Relaxed structures: YScCu2O2Se2

In YScCu2O2Se2, every Se atom was replaced by S or Te. Each began in the structure of YScCu2O2Se2, and the atoms and the lattice relaxed within its symmetry.

YScCu2O2Se2 (P4mm), relaxed in r2SCAN+D3(BJ)-ATM:
{"group": "P4mm", "cell": {"a": 3.764, "c": 8.68}, "sites": [["Cu", "2c", 0, 0.5, 0.3736], ["O", "2c", 0, 0.5, 0.8603], ["Sc", "1b", 0.5, 0.5, 0.7541], ["Se", "1a", 0, 0, 0.5575], ["Se", "1b", 0.5, 0.5, 0.1812], ["Y", "1a", 0, 0, 0.9979]]}

YScCu2O2S2 (P4mm), unstable to distortion according to a learned potential, relaxed in PBEsol:
{"group": "P4mm", "cell": {"a": 3.695, "c": 8.159}, "sites": [["Cu", "2c", 0, 0.5, 0.3743], ["O", "2c", 0, 0.5, 0.8598], ["S", "1a", 0, 0, 0.5494], ["S", "1b", 0.5, 0.5, 0.1869], ["Sc", "1b", 0.5, 0.5, 0.745], ["Y", "1a", 0, 0, 0.009]]}

YScCu2O2S2 (P4mm), unstable to distortion according to a learned potential, relaxed in r2SCAN+D3(BJ)-ATM:
{"group": "P4mm", "cell": {"a": 3.708, "c": 8.258}, "sites": [["Cu", "2c", 0, 0.5, 0.375], ["O", "2c", 0, 0.5, 0.8596], ["S", "1a", 0, 0, 0.5489], ["S", "1b", 0.5, 0.5, 0.1871], ["Sc", "1b", 0.5, 0.5, 0.746], ["Y", "1a", 0, 0, 0.0073]]}

YScCu2O2Te2 (P4mm), relaxed in r2SCAN+D3(BJ)-ATM:
{"group": "P4mm", "cell": {"a": 3.873, "c": 9.325}, "sites": [["Cu", "2c", 0, 0.5, 0.3729], ["O", "2c", 0, 0.5, 0.861], ["Sc", "1b", 0.5, 0.5, 0.766], ["Te", "1a", 0, 0, 0.563], ["Te", "1b", 0.5, 0.5, 0.1788], ["Y", "1a", 0, 0, 0.983]]}

YScCu2O2Te2 (P4mm), held on the lattice of YScCu2O2Se2, relaxed in r2SCAN:
{"group": "P4mm", "cell": {"a": 3.777, "c": 8.74}, "sites": [["Cu", "2c", 0, 0.5, 0.373], ["O", "2c", 0, 0.5, 0.8601], ["Sc", "1b", 0.5, 0.5, 0.7571], ["Te", "1a", 0, 0, 0.5692], ["Te", "1b", 0.5, 0.5, 0.1755], ["Y", "1a", 0, 0, 0.9905]]}

YScCu2O2Te2 (P4mm), held on the lattice of YScCu2O2Se2, relaxed in PBEsol:
{"group": "P4mm", "cell": {"a": 3.75, "c": 8.594}, "sites": [["Cu", "2c", 0, 0.5, 0.3728], ["O", "2c", 0, 0.5, 0.86], ["Sc", "1b", 0.5, 0.5, 0.7552], ["Te", "1a", 0, 0, 0.5718], ["Te", "1b", 0.5, 0.5, 0.1734], ["Y", "1a", 0, 0, 0.9927]]}

YScCu2O2Te2 (P4mm), held on the lattice of YScCu2O2Se2, relaxed in r2SCAN+D3(BJ)-ATM:
{"group": "P4mm", "cell": {"a": 3.764, "c": 8.68}, "sites": [["Cu", "2c", 0, 0.5, 0.3731], ["O", "2c", 0, 0.5, 0.86], ["Sc", "1b", 0.5, 0.5, 0.7559], ["Te", "1a", 0, 0, 0.5699], ["Te", "1b", 0.5, 0.5, 0.1751], ["Y", "1a", 0, 0, 0.9914]]}
